Relaxed structures: MgSe

In MgSe, a fraction x of the Se atoms was replaced by S. Every composition used one cell of 12 atoms with 6 of these sites, and the atoms and the lattice relaxed.

Mg2SeS (Cm), relaxed in PBEsol (VASP):
{"group": "Cm", "cell": {"a": 7.143, "b": 12.359, "c": 6.593, "beta": 90.0}, "sites": [["Mg", "2a", 0.1555, 0.5, 0.4887], ["Mg", "2a", 0.3216, 0, 0.0053], ["Mg", "4b", 0.1724, 0.161, 0.5072], ["Mg", "4b", 0.3391, 0.3275, 0.9864], ["S", "2a", 0.3295, 0, 0.3777], ["S", "4b", 0.1683, 0.1647, 0.879], ["Se", "2a", 0.1626, 0.5, 0.879], ["Se", "4b", 0.3356, 0.3314, 0.3771]]}
